Relaxed structures: Pb2Sn2Se3Te

In Pb2Sn2Se3Te, a fraction x of the Se atoms was replaced by S. Every composition used one cell of 8 atoms with 3 of these sites, and the atoms and the lattice relaxed.

Pb2Sn2Se3Te (Pmmm), relaxed in optB86b-vdW (VASP):
{"group": "Pmmm", "cell": {"a": 4.351, "b": 6.21, "c": 8.695}, "sites": [["Pb", "1a", 0, 0, 0], ["Pb", "1c", 0, 0, 0.5], ["Se", "1e", 0, 0.5, 0], ["Se", "2s", 0.5, 0, 0.2489], ["Sn", "2t", 0.5, 0.5, 0.2376], ["Te", "1g", 0, 0.5, 0.5]]}

Pb2Sn2Se3Te (Pmmm), relaxed in r2SCAN+rVV10 (our DFT code):
{"group": "Pmmm", "cell": {"a": 4.338, "b": 6.192, "c": 8.669}, "sites": [["Pb", "1a", 0, 0, 0], ["Pb", "1c", 0, 0, 0.5], ["Se", "1e", 0, 0.5, 0], ["Se", "2s", 0.5, 0, 0.2488], ["Sn", "2t", 0.5, 0.5, 0.2378], ["Te", "1g", 0, 0.5, 0.5]]}

Pb2Sn2Se3Te (Pmmm), relaxed in mBEEF (VASP):
{"group": "Pmmm", "cell": {"a": 4.362, "b": 6.224, "c": 8.715}, "sites": [["Pb", "1a", 0, 0, 0], ["Pb", "1c", 0, 0, 0.5], ["Se", "1e", 0, 0.5, 0], ["Se", "2s", 0.5, 0, 0.2487], ["Sn", "2t", 0.5, 0.5, 0.2394], ["Te", "1g", 0, 0.5, 0.5]]}

Pb2Sn2Se3Te (Pmmm), relaxed in r2SCANh (our DFT code):
{"group": "Pmmm", "cell": {"a": 4.367, "b": 6.211, "c": 8.725}, "sites": [["Pb", "1a", 0, 0, 0], ["Pb", "1c", 0, 0, 0.5], ["Se", "1e", 0, 0.5, 0], ["Se", "2s", 0.5, 0, 0.2484], ["Sn", "2t", 0.5, 0.5, 0.2376], ["Te", "1g", 0, 0.5, 0.5]]}

Pb2Sn2Se3Te (Pmmm), relaxed in HSE06 (our DFT code):
{"group": "Pmmm", "cell": {"a": 4.367, "b": 6.209, "c": 8.726}, "sites": [["Pb", "1a", 0, 0, 0], ["Pb", "1c", 0, 0, 0.5], ["Se", "1e", 0, 0.5, 0], ["Se", "2s", 0.5, 0, 0.2486], ["Sn", "2t", 0.5, 0.5, 0.2377], ["Te", "1g", 0, 0.5, 0.5]]}

Pb2Sn2Se2STe (Pmmm), unstable to distortion according to a learned potential, relaxed in r2SCAN (our DFT code):
{"group": "Pmmm", "cell": {"a": 4.325, "b": 6.192, "c": 8.647}, "sites": [["Pb", "1a", 0, 0, 0], ["Pb", "1c", 0, 0, 0.5], ["S", "1e", 0, 0.5, 0], ["Se", "2s", 0.5, 0, 0.2478], ["Sn", "2t", 0.5, 0.5, 0.2302], ["Te", "1g", 0, 0.5, 0.5]]}

Pb2Sn2Se2STe (Pmmm), unstable to distortion according to a learned potential, relaxed in PBEsol (our DFT code):
{"group": "Pmmm", "cell": {"a": 4.272, "b": 6.114, "c": 8.539}, "sites": [["Pb", "1a", 0, 0, 0], ["Pb", "1c", 0, 0, 0.5], ["S", "1e", 0, 0.5, 0], ["Se", "2s", 0.5, 0, 0.2484], ["Sn", "2t", 0.5, 0.5, 0.2297], ["Te", "1g", 0, 0.5, 0.5]]}

Pb2Sn2Se2STe (Pmmm), unstable to distortion according to a learned potential, relaxed in optB86b-vdW (VASP):
{"group": "Pmmm", "cell": {"a": 4.309, "b": 6.17, "c": 8.624}, "sites": [["Pb", "1a", 0, 0, 0], ["Pb", "1c", 0, 0, 0.5], ["S", "1e", 0, 0.5, 0], ["Se", "2s", 0.5, 0, 0.2481], ["Sn", "2t", 0.5, 0.5, 0.2297], ["Te", "1g", 0, 0.5, 0.5]]}

Pb2Sn2Se2STe (Pmmm), unstable to distortion according to a learned potential, relaxed in r2SCAN+rVV10 (our DFT code):
{"group": "Pmmm", "cell": {"a": 4.301, "b": 6.154, "c": 8.596}, "sites": [["Pb", "1a", 0, 0, 0], ["Pb", "1c", 0, 0, 0.5], ["S", "1e", 0, 0.5, 0], ["Se", "2s", 0.5, 0, 0.248], ["Sn", "2t", 0.5, 0.5, 0.2302], ["Te", "1g", 0, 0.5, 0.5]]}

Pb2Sn2Se2STe (Pmmm), unstable to distortion according to a learned potential, relaxed in mBEEF (VASP):
{"group": "Pmmm", "cell": {"a": 4.332, "b": 6.182, "c": 8.62}, "sites": [["Pb", "1a", 0, 0, 0], ["Pb", "1c", 0, 0, 0.5], ["S", "1e", 0, 0.5, 0], ["Se", "2s", 0.5, 0, 0.2479], ["Sn", "2t", 0.5, 0.5, 0.2328], ["Te", "1g", 0, 0.5, 0.5]]}

Pb2Sn2Se2STe (Pmmm), unstable to distortion according to a learned potential, relaxed in r2SCANh (our DFT code):
{"group": "Pmmm", "cell": {"a": 4.324, "b": 6.173, "c": 8.658}, "sites": [["Pb", "1a", 0, 0, 0], ["Pb", "1c", 0, 0, 0.5], ["S", "1e", 0, 0.5, 0], ["Se", "2s", 0.5, 0, 0.2475], ["Sn", "2t", 0.5, 0.5, 0.23], ["Te", "1g", 0, 0.5, 0.5]]}

Pb2Sn2Se2STe (Pmmm), unstable to distortion according to a learned potential, relaxed in HSE06 (our DFT code):
{"group": "Pmmm", "cell": {"a": 4.323, "b": 6.172, "c": 8.66}, "sites": [["Pb", "1a", 0, 0, 0], ["Pb", "1c", 0, 0, 0.5], ["S", "1e", 0, 0.5, 0], ["Se", "2s", 0.5, 0, 0.2476], ["Sn", "2t", 0.5, 0.5, 0.23], ["Te", "1g", 0, 0.5, 0.5]]}

Pb2Sn2Se2STe (Pmmm), unstable to distortion according to a learned potential, relaxed in LDA (CP2K):
{"group": "Pmmm", "cell": {"a": 4.232, "b": 6.035, "c": 8.419}, "sites": [["Pb", "1a", 0, 0, 0], ["Pb", "1c", 0, 0, 0.5], ["S", "1e", 0, 0.5, 0], ["Se", "2s", 0.5, 0, 0.2485], ["Sn", "2t", 0.5, 0.5, 0.2294], ["Te", "1g", 0, 0.5, 0.5]]}

Pb2Sn2SeS2Te (Pmmm), unstable to distortion according to a learned potential, relaxed in PBEsol (our DFT code):
{"group": "Pmmm", "cell": {"a": 4.243, "b": 6.078, "c": 8.474}, "sites": [["Pb", "1a", 0, 0, 0], ["Pb", "1c", 0, 0, 0.5], ["S", "2s", 0.5, 0, 0.2485], ["Se", "1e", 0, 0.5, 0], ["Sn", "2t", 0.5, 0.5, 0.2377], ["Te", "1g", 0, 0.5, 0.5]]}

Pb2Sn2SeS2Te (Pmmm), unstable to distortion according to a learned potential, relaxed in optB86b-vdW (VASP):
{"group": "Pmmm", "cell": {"a": 4.28, "b": 6.133, "c": 8.551}, "sites": [["Pb", "1a", 0, 0, 0], ["Pb", "1c", 0, 0, 0.5], ["S", "2s", 0.5, 0, 0.2483], ["Se", "1e", 0, 0.5, 0], ["Sn", "2t", 0.5, 0.5, 0.2377], ["Te", "1g", 0, 0.5, 0.5]]}

Pb2Sn2SeS2Te (Pmmm), unstable to distortion according to a learned potential, relaxed in mBEEF (VASP):
{"group": "Pmmm", "cell": {"a": 4.294, "b": 6.144, "c": 8.575}, "sites": [["Pb", "1a", 0, 0, 0], ["Pb", "1c", 0, 0, 0.5], ["S", "2s", 0.5, 0, 0.2479], ["Se", "1e", 0, 0.5, 0], ["Sn", "2t", 0.5, 0.5, 0.2384], ["Te", "1g", 0, 0.5, 0.5]]}

Pb2Sn2SeS2Te (Pmmm), unstable to distortion according to a learned potential, relaxed in HSE06 (our DFT code):
{"group": "Pmmm", "cell": {"a": 4.295, "b": 6.138, "c": 8.589}, "sites": [["Pb", "1a", 0, 0, 0], ["Pb", "1c", 0, 0, 0.5], ["S", "2s", 0.5, 0, 0.248], ["Se", "1e", 0, 0.5, 0], ["Sn", "2t", 0.5, 0.5, 0.2378], ["Te", "1g", 0, 0.5, 0.5]]}

Pb2Sn2SeS2Te (Pmmm), unstable to distortion according to a learned potential, relaxed in LDA (CP2K):
{"group": "Pmmm", "cell": {"a": 4.196, "b": 5.998, "c": 8.38}, "sites": [["Pb", "1a", 0, 0, 0], ["Pb", "1c", 0, 0, 0.5], ["S", "2s", 0.5, 0, 0.2486], ["Se", "1e", 0, 0.5, 0], ["Sn", "2t", 0.5, 0.5, 0.2377], ["Te", "1g", 0, 0.5, 0.5]]}

Pb2Sn2S3Te (Pmmm), unstable to distortion according to a learned potential, relaxed in r2SCAN (our DFT code):
{"group": "Pmmm", "cell": {"a": 4.251, "b": 6.114, "c": 8.495}, "sites": [["Pb", "1a", 0, 0, 0], ["Pb", "1c", 0, 0, 0.5], ["S", "1e", 0, 0.5, 0], ["S", "2s", 0.5, 0, 0.2469], ["Sn", "2t", 0.5, 0.5, 0.2303], ["Te", "1g", 0, 0.5, 0.5]]}

Pb2Sn2S3Te (Pmmm), unstable to distortion according to a learned potential, relaxed in PBEsol (our DFT code):
{"group": "Pmmm", "cell": {"a": 4.202, "b": 6.035, "c": 8.391}, "sites": [["Pb", "1a", 0, 0, 0], ["Pb", "1c", 0, 0, 0.5], ["S", "1e", 0, 0.5, 0], ["S", "2s", 0.5, 0, 0.2475], ["Sn", "2t", 0.5, 0.5, 0.2299], ["Te", "1g", 0, 0.5, 0.5]]}

Pb2Sn2S3Te (Pmmm), unstable to distortion according to a learned potential, relaxed in optB86b-vdW (VASP):
{"group": "Pmmm", "cell": {"a": 4.237, "b": 6.088, "c": 8.468}, "sites": [["Pb", "1a", 0, 0, 0], ["Pb", "1c", 0, 0, 0.5], ["S", "1e", 0, 0.5, 0], ["S", "2s", 0.5, 0, 0.2473], ["Sn", "2t", 0.5, 0.5, 0.2299], ["Te", "1g", 0, 0.5, 0.5]]}

Pb2Sn2S3Te (Pmmm), unstable to distortion according to a learned potential, relaxed in r2SCAN+rVV10 (our DFT code):
{"group": "Pmmm", "cell": {"a": 4.229, "b": 6.076, "c": 8.447}, "sites": [["Pb", "1a", 0, 0, 0], ["Pb", "1c", 0, 0, 0.5], ["S", "1e", 0, 0.5, 0], ["S", "2s", 0.5, 0, 0.2472], ["Sn", "2t", 0.5, 0.5, 0.2303], ["Te", "1g", 0, 0.5, 0.5]]}

Pb2Sn2S3Te (Pmmm), unstable to distortion according to a learned potential, relaxed in mBEEF (VASP):
{"group": "Pmmm", "cell": {"a": 4.252, "b": 6.099, "c": 8.495}, "sites": [["Pb", "1a", 0, 0, 0], ["Pb", "1c", 0, 0, 0.5], ["S", "1e", 0, 0.5, 0], ["S", "2s", 0.5, 0, 0.2472], ["Sn", "2t", 0.5, 0.5, 0.2333], ["Te", "1g", 0, 0.5, 0.5]]}

Pb2Sn2S3Te (Pmmm), unstable to distortion according to a learned potential, relaxed in r2SCANh (our DFT code):
{"group": "Pmmm", "cell": {"a": 4.252, "b": 6.096, "c": 8.505}, "sites": [["Pb", "1a", 0, 0, 0], ["Pb", "1c", 0, 0, 0.5], ["S", "1e", 0, 0.5, 0], ["S", "2s", 0.5, 0, 0.2466], ["Sn", "2t", 0.5, 0.5, 0.2301], ["Te", "1g", 0, 0.5, 0.5]]}

Pb2Sn2S3Te (Pmmm), unstable to distortion according to a learned potential, relaxed in HSE06 (our DFT code):
{"group": "Pmmm", "cell": {"a": 4.251, "b": 6.097, "c": 8.508}, "sites": [["Pb", "1a", 0, 0, 0], ["Pb", "1c", 0, 0, 0.5], ["S", "1e", 0, 0.5, 0], ["S", "2s", 0.5, 0, 0.2467], ["Sn", "2t", 0.5, 0.5, 0.2301], ["Te", "1g", 0, 0.5, 0.5]]}

Pb2Sn2S3Te (Pmmm), unstable to distortion according to a learned potential, relaxed in LDA (CP2K):
{"group": "Pmmm", "cell": {"a": 4.157, "b": 5.957, "c": 8.294}, "sites": [["Pb", "1a", 0, 0, 0], ["Pb", "1c", 0, 0, 0.5], ["S", "1e", 0, 0.5, 0], ["S", "2s", 0.5, 0, 0.2477], ["Sn", "2t", 0.5, 0.5, 0.2301], ["Te", "1g", 0, 0.5, 0.5]]}
